Relaxed structures: Ag2Te3Mo3O16

In Ag2Te3Mo3O16, every Te atom was replaced by S, Se or W. Each began in the structure of Ag2Te3Mo3O16, and the atoms and the lattice relaxed within its symmetry.

Ag2S3Mo3O16 (C2), unstable to distortion according to a learned potential, relaxed in PBEsol:
{"group": "C2", "cell": {"a": 10.108, "b": 11.791, "c": 7.229, "beta": 128.95}, "sites": [["Ag", "2a", 0, 0.0028, 0], ["Ag", "2b", 0, 0.4231, 0.5], ["Mo", "2a", 0, 0.5301, 0], ["Mo", "4c", 0.2351, 0.6823, 0.477], ["O", "4c", 0.0344, 0.6859, 0.8372], ["O", "4c", 0.0448, 0.444, 0.8537], ["O", "4c", 0.0626, 0.2304, 0.3616], ["O", "4c", 0.094, 0.8895, 0.8299], ["O", "4c", 0.1492, 0.8107, 0.5653], ["O", "4c", 0.2033, 0.8113, 0.2013], ["O", "4c", 0.2224, 0.5789, 0.2685], ["O", "4c", 0.2448, 0.5843, 0.6651], ["S", "2b", 0, 0.8841, 0.5], ["S", "4c", 0.1846, 0.7772, 0.9838]]}

Ag2Se3Mo3O16 (C2), relaxed in PBEsol:
{"group": "C2", "cell": {"a": 10.124, "b": 11.61, "c": 7.255, "beta": 129.13}, "sites": [["Ag", "2a", 0, 0.9993, 0], ["Ag", "2b", 0, 0.4428, 0.5], ["Mo", "2a", 0, 0.5268, 0], ["Mo", "4c", 0.2365, 0.6834, 0.4825], ["O", "4c", 0.0332, 0.6789, 0.836], ["O", "4c", 0.0488, 0.437, 0.8602], ["O", "4c", 0.0517, 0.2125, 0.3416], ["O", "4c", 0.0983, 0.9022, 0.8346], ["O", "4c", 0.1635, 0.8153, 0.5743], ["O", "4c", 0.219, 0.8147, 0.2328], ["O", "4c", 0.2225, 0.5756, 0.2714], ["O", "4c", 0.2267, 0.5831, 0.653], ["Se", "2b", 0, 0.9056, 0.5], ["Se", "4c", 0.2065, 0.7747, 0.9986]]}

Ag2W3Mo3O16 (C2), relaxed in PBEsol:
{"group": "C2", "cell": {"a": 9.505, "b": 11.558, "c": 6.897, "beta": 133.16}, "sites": [["Ag", "2a", 0, 0.0266, 0], ["Ag", "2b", 0, 0.4404, 0.5], ["Mo", "2a", 0, 0.5611, 0], ["Mo", "4c", 0.2109, 0.6825, 0.4532], ["O", "4c", 0.0088, 0.202, 0.7869], ["O", "4c", 0.059, 0.9123, 0.8114], ["O", "4c", 0.0687, 0.4312, 0.8902], ["O", "4c", 0.0735, 0.6813, 0.8549], ["O", "4c", 0.1925, 0.8061, 0.6553], ["O", "4c", 0.2043, 0.0519, 0.6579], ["O", "4c", 0.2128, 0.5749, 0.6353], ["O", "4c", 0.2366, 0.2899, 0.7202], ["W", "2b", 0, 0.9442, 0.5], ["W", "4c", 0.2139, 0.2964, 0.9729]]}
